Monoclinic In4GaAs3Sb2 from first principles

The starting structure is that of InAs (F-43m), with 1/5 of the In replaced by Ga and 2/5 of the As replaced by Sb in one ordered arrangement.

Structure relaxed by PBEsol in the program VASP. Relaxed separately: the machine-learned potential PET-OMAD-S+D3(BJ).

Computing times, on virtual CPUs of a shared server
Method | k-points | One run
PBEsol (VASP) | 6×6×6 | 3.4 min on 8 CPUs
PET-OMAD-S+D3(BJ) | n/a | under 1 s on 1 CPU
One run is the wall time to compute the 10-atom cell from scratch, at fixed geometry with those k-points, plus any analysis of its bands, orbitals and charges, which differs between methods.

Formation energy (eV/atom): PBEsol gives −0.137, PET-OMAD-S+D3(BJ) gives −0.073
Volume per atom (Å³): PBEsol gives 29.42, PET-OMAD-S+D3(BJ) gives 28.38
Bulk modulus (GPa): PET-OMAD-S+D3(BJ) gives 54

It has no band gap in PBEsol.

At 0 K, PET-OMAD-S+D3(BJ) finds no imaginary vibration in a supercell of 80 atoms.

The crystal is monoclinic (Cm). Its primitive cell in extended XYZ format, in Å:
10
Lattice="0 0 -4.3691 -5.1094 -5.1414 2.1846 -7.9895 5.1397 2.1846" pbc="T T T"
Ga -1.372 0.622 -2.185
As -5.265 -5.006 2.185
As -9.463 0.923 2.185
As -7.202 -2.16 0
In -7.511 2.705 2.185
In -8.596 -1.573 2.185
In -5.113 -0.559 0
In -10.901 1.361 0
Sb -5.895 2.123 0
Sb -3.457 -1.016 -2.185

Ga has 3 As at 2.47 to 2.55 and 1 Sb at 2.65 Å.